Trigonal TiPt3S6Te2 from first principles

TiPt3S6Te2 was modelled from TiMo3S6Te2 (P3m1; itself made from MoS2 by substitution) by replacing Mo by Pt.

Our DFT code relaxed the cell in r2SCAN+D3(BJ), with our DFT code's soft PAW datasets, plane waves to 500 eV, Gaussian smearing of 0.1 eV. A copy was also relaxed with the hybrid HSE06+D3(BJ) (our DFT code) and rVV10 (our DFT code).

Computing times, on virtual CPUs of a shared AMD EPYC server
Method | k-points | One run
r2SCAN+D3(BJ) (our DFT code) | 10×10×1 | 1.9 min on 2 CPUs
rVV10 (our DFT code) | 10×10×1 | 65 s on 1 CPU
r2SCAN+rVV10 (VASP) | 10×10×1 | not given
HSE06+D3(BJ) (our DFT code) | 10×10×1 | 2.6 min on 8 CPUs
One run is the wall time to compute the 12-atom cell from scratch, at fixed geometry with those k-points, plus any analysis of its bands, orbitals and charges, which differs between methods.

A machine-learned potential finds that this structure, once disturbed, distorts and gains at least 144 meV per atom. The formation energy's elemental references include the S8 molecule. HSE06+D3(BJ) (our DFT code): In tests on layered crystals, this functional made a layer's own lattice about 1% too small, and put the layers about 3% too close. HSE06+D3(BJ) tends to make a metal's bands too wide and its moments too large, so a GGA is often nearer to measurement. The density of states is a broadened average over interpolated bands, and can be 20% or more from the value at the Fermi level itself. The spins were started parallel, and another order may lie lower.

Property | r2SCAN+D3(BJ) | HSE06+D3(BJ) | rVV10
Formation energy (eV/atom) | −0.288 | −0.271 | −0.259
Spin moment per atom (μB) | 0.04 | 0.03 | 0.03
Volume per atom (Å³) | 20.41 | 18.99 | 21.37
Density of states within 0.4 eV of E_F (states/eV per atom) | 0.63 | 0.46 | 0.72

It has no band gap in r2SCAN+D3(BJ), and the states at the Fermi level are mainly S p and Pt d. It has none in HSE06+D3(BJ) either.

At 0 K, r2SCAN+D3(BJ) finds it unstable, with imaginary vibration at the zone centre (down to 87i cm⁻¹).

The crystal is trigonal, P3m1 (No. 156), with a = 3.456 Å, c = 23.677 Å. Its sites are S 1c (2/3, 1/3, 0.4637), 1b (1/3, 2/3, 0.0421), 1c (2/3, 1/3, 0.8049), 1b (1/3, 2/3, 0.6872), 1c (2/3, 1/3, 0.9276), 1b (1/3, 2/3, 0.5696); Ti 1b (1/3, 2/3, 0.8661); Pt 1c (2/3, 1/3, 0.0968), 1b (1/3, 2/3, 0.4069), 1c (2/3, 1/3, 0.6297); Te 1c (2/3, 1/3, 0.3270), 1b (1/3, 2/3, 0.1785).